Trigonal Pb3Cd3SSe5 from first principles

The starting structure is that of CdSe (P6_3mc), with 1/2 of the Cd replaced by Pb and 1/6 of the Se replaced by S in one ordered arrangement.

How was it computed?
We optimised the atoms and lattice with plane-wave r2SCAN in VASP, keeping the symmetry. We then ran the hybrid HSE06 (VASP) on the result. For comparison we relaxed it with PBEsol (VASP).

Computing times, on virtual CPUs of a shared AMD EPYC server
Method | k-points | One run
r2SCAN (VASP) | 7×7×1 | not given
r2SCAN (GPAW) | 7×7×1 | 3.8 min on 8 CPUs
PBEsol (VASP) | 7×7×1 | not given
SCAN (VASP) | 7×7×1 | not given
MGGAC (VASP) | 7×7×1 | not given
HSE12s (VASP) | 4×4×1 | not given
HSE06 (VASP) | 4×4×1 | not given
One run is the wall time to compute the 12-atom cell from scratch, at fixed geometry with those k-points, plus any analysis of its bands, orbitals and charges, which differs between methods.

A machine-learned potential finds that this structure, once disturbed, distorts and gains at least 45 meV per atom. Spin-orbit coupling is left out of the properties listed below, though the crystal holds Pb. The formation energy's elemental references include the S8 molecule.

Where are the atoms?
The crystal is trigonal (P3m1). Its primitive cell in fractional coordinates:
a, b, c = 4.376, 4.376, 23.879 Å; α, β, γ = 90°, 90°, 120°
S 0.3333 0.6667 0.801
Se 0.6667 0.3333 0.2798
Se 0.3333 0.6667 0.1331
Se 0.6667 0.3333 0.6155
Se 0.3333 0.6667 0.4266
Se 0.6667 0.3333 0.9845
Cd 0.6667 0.3333 0.1661
Cd 0.3333 0.6667 0.3129
Cd 0.3333 0.6667 0.0198
Pb 0.6667 0.3333 0.4847
Pb 0.3333 0.6667 0.6749
Pb 0.6667 0.3333 0.8528

What is known of its stability?
At 0 K, the machine-learned potential PET-OMat-S finds a vibration that is very soft or unstable.

What does the calculation predict?
Property | r2SCAN | HSE06 | PBEsol
Band gap (eV) | 1.16 | 1.50 | 0.72
Formation energy (eV/atom) | −0.598 | n/a | −0.424
Volume per atom (Å³) | 33.00 | n/a | 32.13
Harmonic-mean electron mass (m_e) | 0.253 | n/a | 0.213

In r2SCAN the gap is indirect; the valence edge is mainly Se p, S p and Pb s; the conduction edge is mainly Cd s and Se s.